Relaxed structures: Al3P2As

A uniaxial stress strained Al3P2As along [001]. Positive strain is tensile. The atoms and the rest of the lattice relaxed, so that the only stress is the imposed one.

Al3P2As (Imm2), -0.75% uniaxial strain along [001], relaxed in PBEsol (VASP):
{"group": "Imm2", "cell": {"a": 3.928, "b": 11.78, "c": 5.496}, "sites": [["Al", "2a", 0, 0, 0.0114], ["Al", "4d", 0, 0.329, 0.9943], ["As", "2b", 0, 0.5, 0.2487], ["P", "4d", 0, 0.1675, 0.2506]]}

Al3P2As (Imm2), -1.5% uniaxial strain along [001], relaxed in PBEsol (VASP):
{"group": "Imm2", "cell": {"a": 3.938, "b": 11.811, "c": 5.455}, "sites": [["Al", "2a", 0, 0, 0.0115], ["Al", "4d", 0, 0.329, 0.9943], ["As", "2b", 0, 0.5, 0.2487], ["P", "4d", 0, 0.1674, 0.2507]]}

Al3P2As (Imm2), -2.25% uniaxial strain along [001], relaxed in PBEsol (VASP):
{"group": "Imm2", "cell": {"a": 3.948, "b": 11.842, "c": 5.413}, "sites": [["Al", "2a", 0, 0, 0.0116], ["Al", "4d", 0, 0.329, 0.9942], ["As", "2b", 0, 0.5, 0.2486], ["P", "4d", 0, 0.1674, 0.2507]]}

Al3P2As (Imm2), -2.25% uniaxial strain along [001], other dimensions held, relaxed in PBEsol (VASP):
{"group": "Imm2", "cell": {"a": 3.918, "b": 11.75, "c": 5.413}, "sites": [["Al", "2a", 0, 0, 0.0115], ["Al", "4d", 0, 0.329, 0.9942], ["As", "2b", 0, 0.5, 0.2485], ["P", "4d", 0, 0.1674, 0.2507]]}
